Crystal record: Cu2ZnGeSTe3 (Aem2)

Cu2ZnGeSTe3 was derived from Cu2ZnGeSTe3 (Cm) by rearranging the Zn and Ge atoms into a pattern of space group Aem2.

We optimised the atoms and lattice with plane-wave r2SCAN in VASP, keeping the symmetry. We then ran the hybrid HSE06 (VASP) on the result. For comparison we relaxed it with PBEsol (VASP) and the machine-learned potential PET-MAD-S 1.6.

Computing times, on virtual CPUs of a shared AMD EPYC server
Method | k-points | One run
r2SCAN (VASP) | 5×5×4 | not given
r2SCAN (GPAW) | 5×5×4 | 49 min on 8 CPUs
PBEsol (VASP) | 5×5×4 | not given
HSE06 (VASP) | 3×3×2 | not given
HSE12 (VASP) | 3×3×2 | not given
PET-MAD-S 1.6 | n/a | under 1 s on 1 CPU
One run is the wall time to compute the 16-atom cell from scratch, at fixed geometry with those k-points, plus any analysis of its bands, orbitals and charges, which differs between methods.

Spin-orbit coupling is left out of the properties listed below, though the crystal holds Te. The formation energy's elemental references include the S8 molecule.

The crystal is orthorhombic, Aem2 (No. 39), with a = 8.252 Å, b = 8.363 Å, c = 11.569 Å. Its sites are S 4c (0.747, 1/4, 0.3599); Cu 8d (0.749, 0.025, 0.2496); Zn 4c (0.516, 1/4, 0.4899); Ge 4c (0.025, 1/4, 0.9746); Te 4c (0.242, 1/4, 0.3506), 4b (1/2, 0, 0.1209), 4a (0, 0, 0.1198). Zn has 1 S at 2.43 and 3 Te at 2.59 to 2.78 Å; Cu has 1 S at 2.27 and 3 Te at 2.55 to 2.58 Å; Ge has 1 S at 2.31 and 3 Te at 2.62 to 2.69 Å.

Property | r2SCAN | HSE06 | PBEsol | PET-MAD-S 1.6
Band gap (eV) | 0.00 | 0.24 | 0.00 | n/a
Formation energy (eV/atom) | −0.266 | n/a | −0.182 | −0.280
Volume per atom (Å³) | 24.95 | n/a | 24.41 | 24.97
Bulk modulus (GPa) | n/a | n/a | n/a | 56

It has no band gap in r2SCAN.

At 0 K, PET-MAD-S 1.6 finds no imaginary vibration at the zone centre. In r2SCAN another ordering, of space group Cm, lies 25 meV/atom lower.